Relaxed structures: InN

Films of InN with (11-20) faces were cut to different thicknesses. Each has the bulk's composition, and bare surfaces. The in-plane lattice was held at the bulk's, and all atoms relaxed.

The (11-20) surface of InN (P63mc), 3.5 Å film, relaxed in PBEsol (VASP):
8
Lattice="5.716 0 0 0 6.1294 0 0 0 14.7694" pbc="T T F"
N 3.633 1.039 6.464
N 0.775 5.09 6.464
In 5.627 0.787 6.882
In 2.769 5.342 6.882
In 2.769 2.278 7.887
In 5.627 3.852 7.887
N 0.775 2.026 8.306
N 3.633 4.104 8.306

The (11-20) surface of InN (P63mc), 5.3 Å film, relaxed in PBEsol (VASP):
12
Lattice="5.716 0 0 0 6.1294 0 0 0 16.5388" pbc="T T F"
N 3.582 1.082 6.449
N 0.724 5.047 6.449
In 5.621 0.825 6.659
In 2.763 5.305 6.659
N 0.744 2.029 8.269
In 2.912 2.069 8.269
In 0.054 4.061 8.269
N 3.602 4.1 8.269
In 5.621 0.825 9.88
In 2.763 5.305 9.88
N 3.582 1.082 10.09
N 0.724 5.047 10.09

The (11-20) surface of InN (P63mc), 7.1 Å film, relaxed in PBEsol (VASP):
16
Lattice="5.716 0 0 0 6.1294 0 0 0 18.3082" pbc="T T F"
N 3.578 1.065 6.451
N 0.72 5.064 6.451
In 5.61 0.826 6.723
In 2.752 5.303 6.723
In 2.888 2.069 8.201
In 0.03 4.06 8.201
N 0.728 2.032 8.276
N 3.586 4.097 8.276
N 3.586 1.032 10.032
N 0.728 5.097 10.032
In 0.03 0.996 10.107
In 2.888 5.134 10.107
In 2.752 2.239 11.585
In 5.61 3.891 11.585
N 0.72 2 11.857
N 3.578 4.13 11.857
